Relaxed structures: Ti3Ni4

The amount of Zr in Ti3Ni4 was varied, by putting it in place of one Ni atom (8-fold site) in cells of 28 and 14 atoms. In each cell the atoms and the lattice relaxed.

Ti3Ni4 (R-3), relaxed in SOGGA11 (VASP):
{"group": "R-3", "cell": {"a": 11.477, "c": 5.159}, "sites": [["Ni", "3a", 0, 0, 0], ["Ni", "3b", 0, 0, 0.5], ["Ni", "18f", 0.0526, 0.788, 0.7052], ["Ti", "18f", 0.0433, 0.8229, 0.2151]]}

Ti3Ni4 (R-3), relaxed in r2SCAN+SOC (our DFT code):
{"group": "R-3", "cell": {"a": 11.155, "c": 5.007}, "sites": [["Ni", "3a", 0, 0, 0], ["Ni", "3b", 0, 0, 0.5], ["Ni", "18f", 0.0526, 0.7876, 0.7068], ["Ti", "18f", 0.0427, 0.8233, 0.2178]]}

Ti3Ni4 (R-3), relaxed in HISS (our DFT code):
{"group": "R-3", "cell": {"a": 11.084, "c": 4.992}, "sites": [["Ni", "3a", 0, 0, 0], ["Ni", "3b", 0, 0, 0.5], ["Ni", "18f", 0.0524, 0.7867, 0.7054], ["Ti", "18f", 0.042, 0.8224, 0.2161]]}

Zr substituting for Ni (8-fold site) in Ti3Ni4 (R-3), 6.25% Zr, relaxed in r2SCAN (our DFT code):
{"group": "R-3", "cell": {"a": 11.25, "c": 10.13}, "sites": [["Ni", "3b", 0, 0, 0.5], ["Ni", "6c", 0, 0, 0.2584], ["Ni", "18f", 0.0451, 0.7832, 0.6389], ["Ni", "18f", 0.055, 0.7944, 0.1427], ["Ti", "18f", 0.0402, 0.8235, 0.3878], ["Ti", "18f", 0.0461, 0.8152, 0.8836], ["Zr", "3a", 0, 0, 0]]}

Zr substituting for Ni (8-fold site) in Ti3Ni4 (R-3), 6.25% Zr, relaxed in PBEsol (our DFT code):
{"group": "R-3", "cell": {"a": 11.185, "c": 10.08}, "sites": [["Ni", "3b", 0, 0, 0.5], ["Ni", "6c", 0, 0, 0.2587], ["Ni", "18f", 0.0451, 0.7832, 0.6393], ["Ni", "18f", 0.0557, 0.7949, 0.1434], ["Ti", "18f", 0.0403, 0.8234, 0.3881], ["Ti", "18f", 0.047, 0.8164, 0.884], ["Zr", "3a", 0, 0, 0]]}

Zr substituting for Ni (8-fold site) in Ti3Ni4 (R-3), 6.25% Zr, relaxed in SOGGA11 (VASP):
{"group": "R-3", "cell": {"a": 11.558, "c": 10.422}, "sites": [["Ni", "3b", 0, 0, 0.5], ["Ni", "6c", 0, 0, 0.257], ["Ni", "18f", 0.045, 0.7841, 0.6406], ["Ni", "18f", 0.0547, 0.795, 0.1443], ["Ti", "18f", 0.0406, 0.8225, 0.3897], ["Ti", "18f", 0.0467, 0.8164, 0.887], ["Zr", "3a", 0, 0, 0]]}

Zr substituting for Ni (8-fold site) in Ti3Ni4 (R-3), 6.25% Zr, relaxed in r2SCAN+SOC (our DFT code):
{"group": "R-3", "cell": {"a": 11.25, "c": 10.131}, "sites": [["Ni", "3b", 0, 0, 0.5], ["Ni", "6c", 0, 0, 0.2585], ["Ni", "18f", 0.0452, 0.7832, 0.6389], ["Ni", "18f", 0.055, 0.7944, 0.1428], ["Ti", "18f", 0.0402, 0.8235, 0.3878], ["Ti", "18f", 0.046, 0.8152, 0.8835], ["Zr", "3a", 0, 0, 0]]}

Zr substituting for Ni (8-fold site) in Ti3Ni4 (R-3), 6.25% Zr, relaxed in HSE06 (our DFT code):
{"group": "R-3", "cell": {"a": 11.22, "c": 10.143}, "sites": [["Ni", "3b", 0, 0, 0.5], ["Ni", "6c", 0, 0, 0.2593], ["Ni", "18f", 0.0445, 0.7826, 0.6394], ["Ni", "18f", 0.0541, 0.7934, 0.143], ["Ti", "18f", 0.0398, 0.823, 0.3887], ["Ti", "18f", 0.0448, 0.8143, 0.8845], ["Zr", "3a", 0, 0, 0]]}

Zr substituting for Ni (8-fold site) in Ti3Ni4 (R-3), 12.5% Zr, relaxed in r2SCAN (our DFT code):
{"group": "R-3", "cell": {"a": 11.386, "c": 5.101}, "sites": [["Ni", "3b", 0, 0, 0.5], ["Ni", "18f", 0.0487, 0.2593, 0.7325], ["Ti", "18f", 0.0416, 0.2273, 0.2464], ["Zr", "3a", 0, 0, 0]]}

Zr substituting for Ni (8-fold site) in Ti3Ni4 (R-3), 12.5% Zr, relaxed in PBEsol (our DFT code):
{"group": "R-3", "cell": {"a": 11.301, "c": 5.083}, "sites": [["Ni", "3b", 0, 0, 0.5], ["Ni", "18f", 0.0491, 0.2596, 0.7312], ["Ti", "18f", 0.0422, 0.227, 0.2451], ["Zr", "3a", 0, 0, 0]]}

Zr substituting for Ni (8-fold site) in Ti3Ni4 (R-3), 12.5% Zr, relaxed in SOGGA11 (VASP):
{"group": "R-3", "cell": {"a": 11.678, "c": 5.247}, "sites": [["Ni", "3b", 0, 0, 0.5], ["Ni", "18f", 0.0478, 0.2577, 0.7293], ["Ti", "18f", 0.042, 0.2269, 0.2387], ["Zr", "3a", 0, 0, 0]]}

Zr substituting for Ni (8-fold site) in Ti3Ni4 (R-3), 12.5% Zr, relaxed in r2SCAN+SOC (our DFT code):
{"group": "R-3", "cell": {"a": 11.386, "c": 5.102}, "sites": [["Ni", "3b", 0, 0, 0.5], ["Ni", "18f", 0.0487, 0.7894, 0.7326], ["Ti", "18f", 0.0416, 0.8142, 0.2463], ["Zr", "3a", 0, 0, 0]]}

Zr substituting for Ni (8-fold site) in Ti3Ni4 (R-3), 12.5% Zr, relaxed in HSE06 (our DFT code):
{"group": "R-3", "cell": {"a": 11.355, "c": 5.108}, "sites": [["Ni", "3b", 0, 0, 0.5], ["Ni", "18f", 0.0472, 0.7885, 0.7316], ["Ti", "18f", 0.0399, 0.8133, 0.2438], ["Zr", "3a", 0, 0, 0]]}

Zr substituting for Ni (8-fold site) in Ti3Ni4 (R-3), 12.5% Zr, relaxed in HISS (our DFT code):
{"group": "R-3", "cell": {"a": 11.32, "c": 5.092}, "sites": [["Ni", "3b", 0, 0, 0.5], ["Ni", "18f", 0.0466, 0.7888, 0.7313], ["Ti", "18f", 0.0395, 0.8124, 0.2434], ["Zr", "3a", 0, 0, 0]]}
